Computed properties of CaYIr3Rh (R3m)

This crystal was modelled from CaYIr4 (F-43m) by replacing 25% of the Ir by Rh in an ordered pattern.

How was it computed?
We optimised the atoms and lattice with plane-wave r2SCAN, keeping the symmetry. For comparison we relaxed it with the hybrid HSE06, PBEsol and the machine-learned potential PET-OMAD-S.

Computing times, on virtual CPUs of a shared AMD EPYC server
Method | k-points | One run
r2SCAN | 8×8×8 | 66 s on 1 CPU
PBEsol | 8×8×8 | 44 s on 1 CPU
r2SCAN+SOC | 8×8×8 | 2.3 min on 1 CPU
HSE06 | 7×7×7 | 2.1 min on 4 CPUs
PET-OMAD-S | n/a | under 1 s on 1 CPU
One run is the wall time to compute the 6-atom cell from scratch, at fixed geometry with those k-points, plus any analysis of its bands, orbitals and charges, which differs between methods.

HSE06 tends to make a metal's bands too wide and its moments too large, so a GGA is often nearer to measurement. The density of states is a broadened average over interpolated bands, and can be 20% or more from the value at the Fermi level itself.

Where are the atoms?
data_CaYIr3Rh
_symmetry_space_group_name_H-M 'R3m'
_symmetry_Int_Tables_number 160
_cell_length_a 5.299
_cell_length_b 5.299
_cell_length_c 13.126
_cell_angle_alpha 90
_cell_angle_beta 90
_cell_angle_gamma 120
loop_
_atom_site_label
_atom_site_fract_x
_atom_site_fract_y
_atom_site_fract_z
Ca1 0 0 0.0003
Y1 0 0 0.2488
Rh1 0 0 0.6254
Ir1 0.5001 0.0001 0.1251

What does the calculation predict?
Property | r2SCAN | HSE06 | PBEsol | PET-OMAD-S
Formation energy (eV/atom) | −0.703 | −0.688 | −0.607 | −0.601
Volume per atom (Å³) | 17.73 | 17.59 | 17.41 | 17.38
Bulk modulus (GPa) | n/a | n/a | 191 | 175
Density of states within 0.4 eV of E_F (states/eV per atom) | 0.73 | 0.54 | 0.77 | n/a
Shear modulus (GPa) | n/a | n/a | 75 | 73
Debye temperature from elasticity (K) | n/a | n/a | 312 | 307

It has no band gap in r2SCAN, and the states at the Fermi level are mainly Ir d. It has none in HSE06 either.

What is known of its stability?
At 0 K, r2SCAN finds no imaginary vibration at the zone centre. Its r2SCAN energy of mixing from CaYIr4 and CaYRh4 in the F-43m structure is −9 meV/atom.